Relaxed structures: BaCo6As2

Biaxial strain was applied to BaCo6As2 in the (001) plane. Positive strain is tensile. The atoms and the rest of the lattice relaxed, so that the only stress is the imposed one.

BaCo6As2 (P4/mmm), spin-polarized, relaxed in PBEsol (VASP):
{"group": "P4/mmm", "cell": {"a": 3.689, "c": 9.807}, "sites": [["As", "2h", 0.5, 0.5, 0.2], ["Ba", "1a", 0, 0, 0], ["Co", "1b", 0, 0, 0.5], ["Co", "1d", 0.5, 0.5, 0.5], ["Co", "4i", 0, 0.5, 0.3418]]}

BaCo6As2 (P4/mmm), +0.8% biaxial strain in the (001) plane, spin-polarized, relaxed in PBEsol (VASP):
{"group": "P4/mmm", "cell": {"a": 3.719, "c": 9.698}, "sites": [["As", "2h", 0.5, 0.5, 0.2003], ["Ba", "1a", 0, 0, 0], ["Co", "1b", 0, 0, 0.5], ["Co", "1d", 0.5, 0.5, 0.5], ["Co", "4i", 0, 0.5, 0.3419]]}

BaCo6As2 (P4/mmm), +1.6% biaxial strain in the (001) plane, spin-polarized, relaxed in PBEsol (VASP):
{"group": "P4/mmm", "cell": {"a": 3.748, "c": 9.587}, "sites": [["As", "2h", 0.5, 0.5, 0.2005], ["Ba", "1a", 0, 0, 0], ["Co", "1b", 0, 0, 0.5], ["Co", "1d", 0.5, 0.5, 0.5], ["Co", "4i", 0, 0.5, 0.3422]]}

BaCo6As2 (P4/mmm), +2.4% biaxial strain in the (001) plane, spin-polarized, relaxed in PBEsol (VASP):
{"group": "P4/mmm", "cell": {"a": 3.778, "c": 9.472}, "sites": [["As", "2h", 0.5, 0.5, 0.2007], ["Ba", "1a", 0, 0, 0], ["Co", "1b", 0, 0, 0.5], ["Co", "1d", 0.5, 0.5, 0.5], ["Co", "4i", 0, 0.5, 0.3425]]}

BaCo6As2 (P4/mmm), +2.4% biaxial strain in the (001) plane, other dimensions held, spin-polarized, relaxed in PBEsol (VASP):
{"group": "P4/mmm", "cell": {"a": 3.778, "c": 9.805}, "sites": [["As", "2h", 0.5, 0.5, 0.2047], ["Ba", "1a", 0, 0, 0], ["Co", "1b", 0, 0, 0.5], ["Co", "1d", 0.5, 0.5, 0.5], ["Co", "4i", 0, 0.5, 0.3456]]}
